Computed properties of TiPtO4 (P2/m)

This crystal was built from SnPtO4 (P2/m) by replacing Sn by Ti.

Structure relaxed by PBEsol in the program VASP. Relaxed separately: the machine-learned potential SevenNet-l3i5 and MS-B86bl (VASP).

Computing times, on virtual CPUs of a shared Intel Xeon server
Method | k-points | One run
PBEsol (VASP) | 8×11×7 | 1.8 min on 1 CPU
MS-B86bl (VASP) | 8×11×7 | 6 min on 1 CPU
HSE06 (VASP) | 8×12×8 | 37 min on 16 CPUs
RPA@r2SCAN (VASP) | n/a | 1.7 h on 16 CPUs
SevenNet-l3i5 | n/a | under 1 s on 1 CPU
One run is the wall time to compute the 6-atom cell from scratch, at fixed geometry with those k-points, plus any analysis of its bands, orbitals and charges, which differs between methods. HSE06 (VASP) takes its exact exchange from every second k-point along each axis. The RPA's time for a cell covers about twenty starts of its program, on the primitive cell and several k-meshes, which count as one run.

The relaxed crystal lies within 0.1 Å of the higher symmetry Cmmm. In a test of crystals so near a higher symmetry, about one in twenty had stopped over 1 meV per atom short of its minimum. MS-B86bl is a meta-GGA “made simple”, meant for molecules on metals. The density of states is a broadened average over interpolated bands, and can be 20% or more from the value at the Fermi level itself.

data_TiPtO4
_symmetry_space_group_name_H-M 'P2/m'
_symmetry_Int_Tables_number 10
_cell_length_a 4.547
_cell_length_b 3.064
_cell_length_c 4.573
_cell_angle_alpha 90
_cell_angle_beta 90.5
_cell_angle_gamma 90
loop_
_atom_site_label
_atom_site_fract_x
_atom_site_fract_y
_atom_site_fract_z
O1 0.3076 0 0.3112
O2 0.8018 0.5 0.1944
Ti1 0.5 0.5 0.5
Pt1 0 0 0

Property | PBEsol | SevenNet-l3i5 | MS-B86bl
Formation energy (eV/atom) | −1.865 | −1.744 | −1.644
Volume per atom (Å³) | 10.62 | 11.05 | 10.90
Bulk modulus (GPa) | 248 | 234 | n/a
Density of states at E_F (states/eV per atom) | 0.11 | n/a | n/a
Shear modulus (GPa) | 66 | 92 | n/a
Debye temperature from elasticity (K) | 441 | 518 | n/a

It has no band gap in PBEsol, and the states at the Fermi level are mainly Pt d, O p and Ti d.

At 0 K, SevenNet-l3i5 finds a vibration that is very soft or unstable. The RPA's numerical error is about 5 meV per atom in a crystal with a clear gap and 15 in one without, or at times three times that, so it doesn't resolve smaller differences. In RPA@r2SCAN (VASP), at the PBEsol geometry and so with some strain energy, this crystal's formation energy from the elements is −1.842 eV/atom.